Relaxed structures: MgIn8

Films of MgIn8 with (001) faces were cut to different thicknesses. Each has the bulk's composition, and bare surfaces. The in-plane lattice was held at the bulk's, and all atoms relaxed.

MgIn8 (I4/mmm), relaxed in BEEF-vdW (VASP):
{"group": "I4/mmm", "cell": {"a": 9.915, "c": 5.091}, "sites": [["In", "8h", 0.1645, 0.1645, 0.5], ["In", "8i", 0, 0.3312, 0], ["Mg", "2a", 0, 0, 0]]}

MgIn8 (I4/mmm), relaxed in r2SCAN+SOC (our DFT code):
{"group": "I4/mmm", "cell": {"a": 9.546, "c": 5.031}, "sites": [["In", "8h", 0.1653, 0.1653, 0.5], ["In", "8i", 0, 0.3327, 0], ["Mg", "2a", 0, 0, 0]]}

MgIn8 (I4/mmm), relaxed in HSE06 (our DFT code):
{"group": "I4/mmm", "cell": {"a": 9.604, "c": 5.06}, "sites": [["In", "8h", 0.1657, 0.1657, 0.5], ["In", "8i", 0, 0.3328, 0], ["Mg", "2a", 0, 0, 0]]}

The (001) surface of MgIn8 (I4/mmm), 4.9 Å film, relaxed in r2SCAN (our DFT code):
18
Lattice="9.5502 0 0 0 9.5502 0 0 0 15.4428" pbc="T T F"
In 4.775 1.56 6.446
In 1.56 4.775 6.446
In 7.99 4.775 6.446
In 4.775 7.99 6.446
In 1.59 1.59 6.455
In 7.96 1.59 6.455
In 1.59 7.96 6.455
In 7.96 7.96 6.455
Mg 4.775 4.775 6.681
Mg 0 0 8.762
In 3.215 0 8.997
In 6.335 0 8.997
In 0 3.215 8.997
In 3.185 3.185 8.988
In 6.365 3.185 8.988
In 0 6.335 8.997
In 3.185 6.365 8.988
In 6.365 6.365 8.988

The (001) surface of MgIn8 (I4/mmm), 4.9 Å film, relaxed in PBEsol (our DFT code):
18
Lattice="9.4923 0 0 0 9.4923 0 0 0 15.4428" pbc="T T F"
In 1.581 1.581 6.465
In 4.746 1.55 6.458
In 7.911 1.581 6.465
In 1.55 4.746 6.458
In 7.942 4.746 6.458
In 1.581 7.911 6.465
In 4.746 7.942 6.458
In 7.911 7.911 6.465
Mg 4.746 4.746 6.671
Mg 0 0 8.772
In 3.196 0 8.985
In 6.297 0 8.985
In 0 3.196 8.985
In 3.165 3.165 8.978
In 6.327 3.165 8.978
In 0 6.297 8.985
In 3.165 6.327 8.978
In 6.327 6.327 8.978

The (001) surface of MgIn8 (I4/mmm), 4.9 Å film, relaxed in BEEF-vdW (VASP):
18
Lattice="9.9161 0 0 0 9.9161 0 0 0 15.4428" pbc="T T F"
In 1.661 1.661 6.378
In 4.958 1.665 6.43
In 8.256 1.661 6.378
In 1.665 4.958 6.43
In 8.251 4.958 6.43
In 1.661 8.256 6.378
In 4.958 8.251 6.43
In 8.256 8.256 6.378
Mg 4.958 4.958 6.803
Mg 0 0 8.639
In 3.293 0 9.012
In 6.623 0 9.012
In 0 3.293 9.012
In 0 6.623 9.012
In 3.297 3.297 9.065
In 6.619 3.297 9.065
In 3.297 6.619 9.065
In 6.619 6.619 9.065

The (001) surface of MgIn8 (I4/mmm), 4.9 Å film, relaxed in r2SCAN+SOC (our DFT code):
18
Lattice="9.546 0 0 0 9.546 0 0 0 15.4428" pbc="T T F"
In 1.592 1.592 6.458
In 4.773 1.559 6.451
In 7.954 1.592 6.458
In 1.559 4.773 6.451
In 7.987 4.773 6.451
In 1.592 7.954 6.458
In 4.773 7.987 6.451
In 7.954 7.954 6.458
Mg 4.773 4.773 6.69
Mg 0 0 8.753
In 3.214 0 8.992
In 6.332 0 8.992
In 0 3.214 8.992
In 3.181 3.181 8.985
In 6.365 3.181 8.985
In 0 6.332 8.992
In 3.181 6.365 8.985
In 6.365 6.365 8.985

The (001) surface of MgIn8 (I4/mmm), 4.9 Å film, relaxed in HSE06 (our DFT code):
18
Lattice="9.6046 0 0 0 9.6046 0 0 0 15.4428" pbc="T T F"
In 1.6 1.6 6.44
In 4.802 1.568 6.431
In 8.005 1.6 6.44
In 1.568 4.802 6.431
In 8.037 4.802 6.431
In 1.6 8.005 6.44
In 4.802 8.037 6.431
In 8.005 8.005 6.44
Mg 4.802 4.802 6.669
Mg 0 0 8.773
In 3.234 0 9.012
In 6.37 0 9.012
In 0 3.234 9.012
In 3.202 3.202 9.003
In 6.402 3.202 9.003
In 0 6.37 9.012
In 3.202 6.402 9.003
In 6.402 6.402 9.003

The (001) surface of MgIn8 (I4/mmm), 7.3 Å film, relaxed in r2SCAN (our DFT code):
27
Lattice="9.5502 0 0 0 9.5502 0 0 0 17.8856" pbc="T T F"
In 1.603 1.603 6.431
In 7.947 1.603 6.431
In 1.603 7.947 6.431
In 7.947 7.947 6.431
In 4.775 1.58 6.543
In 1.58 4.775 6.543
In 7.97 4.775 6.543
In 4.775 7.97 6.543
Mg 4.775 4.775 6.854
Mg 0 0 8.943
In 3.138 0 8.943
In 6.412 0 8.943
In 0 3.138 8.943
In 3.139 3.139 8.943
In 6.411 3.139 8.943
In 0 6.412 8.943
In 3.139 6.411 8.943
In 6.411 6.411 8.943
Mg 4.775 4.775 11.031
In 4.775 1.58 11.342
In 1.58 4.775 11.342
In 7.97 4.775 11.342
In 4.775 7.97 11.342
In 1.603 1.603 11.455
In 7.947 1.603 11.455
In 1.603 7.947 11.455
In 7.947 7.947 11.455

The (001) surface of MgIn8 (I4/mmm), 7.3 Å film, relaxed in PBEsol (our DFT code):
27
Lattice="9.4923 0 0 0 9.4923 0 0 0 17.8856" pbc="T T F"
In 1.596 1.596 6.46
In 7.897 1.596 6.46
In 1.596 7.897 6.46
In 7.897 7.897 6.46
In 4.746 1.572 6.564
In 1.572 4.746 6.564
In 7.921 4.746 6.564
In 4.746 7.921 6.564
Mg 4.746 4.746 6.801
Mg 0 0 8.943
In 3.124 0 8.943
In 6.369 0 8.943
In 0 3.124 8.943
In 3.13 3.13 8.943
In 6.362 3.13 8.943
In 0 6.369 8.943
In 3.13 6.362 8.943
In 6.362 6.362 8.943
Mg 4.746 4.746 11.084
In 4.746 1.572 11.322
In 1.572 4.746 11.322
In 7.921 4.746 11.322
In 4.746 7.921 11.322
In 1.596 1.596 11.426
In 7.897 1.596 11.426
In 1.596 7.897 11.426
In 7.897 7.897 11.426

The (001) surface of MgIn8 (I4/mmm), 7.3 Å film, relaxed in BEEF-vdW (VASP):
27
Lattice="9.9161 0 0 0 9.9161 0 0 0 17.8856" pbc="T T F"
In 1.656 1.656 6.366
In 8.26 1.656 6.366
In 1.656 8.26 6.366
In 8.26 8.26 6.366
In 4.958 1.668 6.491
In 1.668 4.958 6.491
In 8.248 4.958 6.491
In 4.958 8.248 6.491
Mg 4.958 4.958 6.902
Mg 0 0 8.943
In 3.247 0 8.943
In 6.669 0 8.943
In 0 3.247 8.943
In 3.238 3.238 8.943
In 6.678 3.238 8.943
In 0 6.669 8.943
In 3.238 6.678 8.943
In 6.678 6.678 8.943
Mg 4.958 4.958 10.983
In 4.958 1.668 11.394
In 1.668 4.958 11.394
In 8.248 4.958 11.394
In 4.958 8.248 11.394
In 1.656 1.656 11.52
In 8.26 1.656 11.52
In 1.656 8.26 11.52
In 8.26 8.26 11.52

The (001) surface of MgIn8 (I4/mmm), 7.3 Å film, relaxed in r2SCAN+SOC (our DFT code):
27
Lattice="9.546 0 0 0 9.546 0 0 0 17.8856" pbc="T T F"
In 1.603 1.603 6.436
In 7.943 1.603 6.436
In 1.603 7.943 6.436
In 7.943 7.943 6.436
In 4.773 1.58 6.539
In 1.58 4.773 6.539
In 7.966 4.773 6.539
In 4.773 7.966 6.539
Mg 4.773 4.773 6.849
Mg 0 0 8.943
In 3.14 0 8.943
In 6.406 0 8.943
In 0 3.14 8.943
In 3.138 3.138 8.943
In 6.408 3.138 8.943
In 0 6.406 8.943
In 3.138 6.408 8.943
In 6.408 6.408 8.943
Mg 4.773 4.773 11.036
In 4.773 1.58 11.347
In 1.58 4.773 11.347
In 7.966 4.773 11.347
In 4.773 7.966 11.347
In 1.603 1.603 11.449
In 7.943 1.603 11.449
In 1.603 7.943 11.449
In 7.943 7.943 11.449

The (001) surface of MgIn8 (I4/mmm), 7.3 Å film, relaxed in HSE06 (our DFT code):
27
Lattice="9.6046 0 0 0 9.6046 0 0 0 17.8856" pbc="T T F"
In 1.614 1.614 6.414
In 7.99 1.614 6.414
In 1.614 7.99 6.414
In 7.99 7.99 6.414
In 4.802 1.59 6.534
In 1.59 4.802 6.534
In 8.015 4.802 6.534
In 4.802 8.015 6.534
Mg 4.802 4.802 6.829
Mg 0 0 8.943
In 3.154 0 8.943
In 6.45 0 8.943
In 0 3.154 8.943
In 3.158 3.158 8.943
In 6.447 3.158 8.943
In 3.158 6.447 8.943
In 6.447 6.447 8.943
In 0 6.45 8.943
Mg 4.802 4.802 11.057
In 4.802 1.59 11.352
In 1.59 4.802 11.352
In 8.015 4.802 11.352
In 4.802 8.015 11.352
In 1.614 1.614 11.471
In 7.99 1.614 11.471
In 1.614 7.99 11.471
In 7.99 7.99 11.471

The (001) surface of MgIn8 (I4/mmm), 9.8 Å film, relaxed in r2SCAN (our DFT code):
36
Lattice="9.5502 0 0 0 9.5502 0 0 0 20.3284" pbc="T T F"
In 1.596 1.596 6.427
In 7.955 1.596 6.427
In 1.596 7.955 6.427
In 7.955 7.955 6.427
In 4.775 1.619 6.483
In 1.619 4.775 6.483
In 7.931 4.775 6.483
In 4.775 7.931 6.483
Mg 4.775 4.775 6.692
In 3.161 0 8.908
In 6.389 0 8.908
In 0 3.161 8.908
In 0 6.389 8.908
Mg 0 0 8.959
In 3.181 3.181 8.96
In 6.369 3.181 8.96
In 3.181 6.369 8.96
In 6.369 6.369 8.96
In 1.594 1.594 11.369
In 4.775 1.614 11.42
In 7.956 1.594 11.369
In 1.614 4.775 11.42
Mg 4.775 4.775 11.37
In 7.936 4.775 11.42
In 4.775 7.936 11.42
In 1.594 7.956 11.369
In 7.956 7.956 11.369
Mg 0 0 13.637
In 3.156 0 13.845
In 6.394 0 13.845
In 0 3.156 13.845
In 0 6.394 13.845
In 3.179 3.179 13.902
In 6.371 3.179 13.902
In 3.179 6.371 13.902
In 6.371 6.371 13.902

The (001) surface of MgIn8 (I4/mmm), 9.8 Å film, relaxed in PBEsol (our DFT code):
36
Lattice="9.4923 0 0 0 9.4923 0 0 0 20.3284" pbc="T T F"
In 1.586 1.586 6.468
In 4.746 1.597 6.521
In 7.906 1.586 6.468
In 1.597 4.746 6.521
In 7.895 4.746 6.521
In 1.586 7.906 6.468
In 4.746 7.895 6.521
In 7.906 7.906 6.468
Mg 4.746 4.746 6.668
In 3.142 0 8.929
In 6.35 0 8.929
In 0 3.142 8.929
In 0 6.35 8.929
Mg 0 0 8.969
In 3.163 3.163 8.956
In 6.329 3.163 8.956
In 3.163 6.329 8.956
In 6.329 6.329 8.956
In 1.583 1.583 11.372
In 4.746 1.604 11.4
In 7.909 1.583 11.372
In 1.604 4.746 11.4
Mg 4.746 4.746 11.359
In 7.889 4.746 11.4
In 1.583 7.909 11.372
In 4.746 7.889 11.4
In 7.909 7.909 11.372
Mg 0 0 13.66
In 3.149 0 13.808
In 6.343 0 13.808
In 0 3.149 13.808
In 0 6.343 13.808
In 3.16 3.16 13.86
In 6.332 3.16 13.86
In 3.16 6.332 13.86
In 6.332 6.332 13.86

The (001) surface of MgIn8 (I4/mmm), 9.8 Å film, relaxed in BEEF-vdW (VASP):
36
Lattice="9.9161 0 0 0 9.9161 0 0 0 20.3284" pbc="T T F"
In 1.634 1.634 6.394
In 8.282 1.634 6.394
In 4.958 1.707 6.401
In 1.707 4.958 6.401
In 8.209 4.958 6.401
In 4.958 8.209 6.401
In 1.634 8.282 6.394
In 8.282 8.282 6.394
Mg 4.958 4.958 6.686
In 3.282 0 8.88
In 6.634 0 8.88
In 0 3.282 8.88
In 3.301 3.301 8.926
In 6.615 3.301 8.926
In 0 6.634 8.88
In 3.301 6.615 8.926
In 6.615 6.615 8.926
Mg 0 0 8.955
In 1.657 1.657 11.403
In 4.958 1.676 11.449
In 8.259 1.657 11.403
In 1.676 4.958 11.449
Mg 4.958 4.958 11.373
In 8.24 4.958 11.449
In 4.958 8.24 11.449
In 1.657 8.259 11.403
In 8.259 8.259 11.403
Mg 0 0 13.643
In 3.251 0 13.928
In 6.665 0 13.928
In 0 3.251 13.928
In 3.324 3.324 13.934
In 6.592 3.324 13.934
In 3.324 6.592 13.934
In 6.592 6.592 13.934
In 0 6.665 13.928

The (001) surface of MgIn8 (I4/mmm), 9.8 Å film, relaxed in r2SCAN+SOC (our DFT code):
36
Lattice="9.546 0 0 0 9.546 0 0 0 20.3284" pbc="T T F"
In 1.594 1.594 6.434
In 7.952 1.594 6.434
In 1.594 7.952 6.434
In 7.952 7.952 6.434
In 4.773 1.619 6.482
In 1.619 4.773 6.482
In 7.927 4.773 6.482
In 4.773 7.927 6.482
Mg 4.773 4.773 6.696
In 3.161 0 8.908
In 6.385 0 8.908
In 0 3.161 8.908
In 0 6.385 8.908
Mg 0 0 8.959
In 3.18 3.18 8.961
In 6.366 3.18 8.961
In 3.18 6.366 8.961
In 6.366 6.366 8.961
In 1.593 1.593 11.367
In 4.773 1.612 11.421
In 7.953 1.593 11.367
In 1.612 4.773 11.421
Mg 4.773 4.773 11.37
In 7.934 4.773 11.421
In 4.773 7.934 11.421
In 1.593 7.953 11.367
In 7.953 7.953 11.367
Mg 0 0 13.632
In 3.154 0 13.846
In 6.392 0 13.846
In 0 3.154 13.846
In 0 6.392 13.846
In 3.179 3.179 13.894
In 6.367 3.179 13.894
In 3.179 6.367 13.894
In 6.367 6.367 13.894

The (001) surface of MgIn8 (I4/mmm), 9.8 Å film, relaxed in HSE06 (our DFT code):
36
Lattice="9.6046 0 0 0 9.6046 0 0 0 20.3284" pbc="T T F"
In 1.606 1.606 6.404
In 7.998 1.606 6.404
In 1.606 7.998 6.404
In 7.998 7.998 6.404
In 4.802 1.624 6.464
In 1.624 4.802 6.464
In 7.981 4.802 6.464
In 4.802 7.981 6.464
Mg 4.802 4.802 6.648
In 3.179 0 8.911
In 6.426 0 8.911
In 0 3.179 8.911
In 3.199 3.199 8.946
In 6.406 3.199 8.946
In 0 6.426 8.911
In 3.199 6.406 8.946
In 6.406 6.406 8.946
Mg 0 0 8.958
In 1.604 1.604 11.382
In 4.802 1.624 11.418
In 8.001 1.604 11.382
In 1.624 4.802 11.418
Mg 4.802 4.802 11.37
In 7.981 4.802 11.418
In 1.604 8.001 11.382
In 4.802 7.981 11.418
In 8.001 8.001 11.382
Mg 0 0 13.681
In 3.178 0 13.865
In 6.426 0 13.865
In 0 3.178 13.865
In 3.196 3.196 13.924
In 6.409 3.196 13.924
In 0 6.426 13.865
In 3.196 6.409 13.924
In 6.409 6.409 13.924
